Crystal record: SrMn2O5 (C2)

The starting structure is that of BaTi2O5 (C2), with Ti replaced by Mn, and Ba replaced by Sr.

Method
VASP relaxed the atoms and the lattice in PBE+U, with PBE PAW potentials (O, Mn_pv, Sr_sv), a 520 eV cutoff, Gaussian smearing of 0.05 eV, U = 3.9 eV on Mn d and 6×6×3 k-points along the computed cell's own vectors. r2SCAN was run once at that geometry, with no U, from the same starting spins. The spins are collinear and spin–orbit coupling is left out, so no moment has an orbital part. An atom's moment is the part within a sphere round it, so the atoms' moments needn't add up to the cell's. In a test, such moments on V to Ni lay typically 0.2 to 0.4 μB from measured ordered moments. In a test, a search of spin orders like the one below ended with antiparallel spins for three in four known antiferromagnets, and with parallel ones for seven in eight ferromagnets.

Computing times, on virtual CPUs of a shared Intel Xeon server
Method | k-points | Work | Runs | Total CPU time
PBE+U (VASP) | 6×6×3 | 1 cell of 24 atoms, relaxed | 7 | 7.4 h
r2SCAN (VASP) | 6×6×3 | 1 cell of 24 atoms, fixed geometry | 1 | 2.6 h
A total includes any relaxation, mostly from another method's geometry, and further runs for band edges, spin states, other properties or references, whose cells and meshes can differ.

In a metal, r2SCAN tends to overstate moments. The PBE+U formation energy is against the pure elements, each relaxed by the same method but with no U on Mn. It includes the fitted corrections of Wang et al. (2021) that the Materials Project uses: −0.687 eV for each O and −1.668 eV for each Mn. In a test on known compounds, such values lay typically 0.05 eV per atom from measured enthalpies, and over 0.18 in one case of ten. It doesn't show whether the crystal is stable against other compounds.

Structure
The crystal is monoclinic, C2 (No. 5), with a = 16.449 Å, b = 3.863 Å, c = 9.130 Å, β = 103.3°. These and the sites are of the conventional cell, and the computed one has 24 atoms.

Element | Site | Position | Spin moment in PBE+U (μB) | Spin moment in r2SCAN (μB)
O | 4c | 0.2963, 0.4938, 0.1178 | −0.03 | 0.09
O | 4c | 0.2355, 0.4931, 0.3971 | −0.11 | −0.03
O | 4c | 0.1725, 0.4929, 0.6598 | −0.10 | −0.02
O | 4c | 0.1530, 0.9944, 0.1800 | −0.09 | 0.01
O | 2a | 0, 0.9789, 0 | −0.01 | 0.16
O | 4c | 0.0287, 0.4882, 0.2012 | −0.07 | 0.09
O | 4c | 0.4481, 0.4896, 0.3092 | −0.05 | 0.04
O | 4c | 0.3917, 0.4929, 0.5747 | −0.08 | 0.01
Mn | 4c | 0.0438, 0.9962, 0.2159 | 3.18 | 2.86
Mn | 4c | 0.3389, 0.4929, 0.3119 | 3.04 | 2.75
Mn | 4c | 0.2869, 0.4931, 0.6232 | 3.31 | 3.00
Sr | 4c | 0.3682, 0.9947, 0.0110 | 0.01 | 0.01
Sr | 2b | 0, 0.4917, 1/2 | 0.01 | 0.01

Results
Net spin moment of the 24-atom cell: PBE+U gives 18.33 μB, r2SCAN gives 18.38 μB
Formation energy: PBE+U gives −2.190 eV/atom
Volume: PBE+U gives 11.76 Å³ per atom

In PBE+U the state given has parallel spins, and no gap or one of under 0.1 eV. Its spins started with sizes of 5 μB on Mn. The crystal was first relaxed from a start with parallel spins, and two other patterns of signs were then tried at that geometry. The first state is the one given. The nearest other had antiparallel spins that cancel, and lay 12 meV per atom of Mn above it. An order that wasn't tried may lie lower. The relaxation kept the symmetry of the atoms and their starting spins. Any distortions of under 0.02 Å were then averaged out.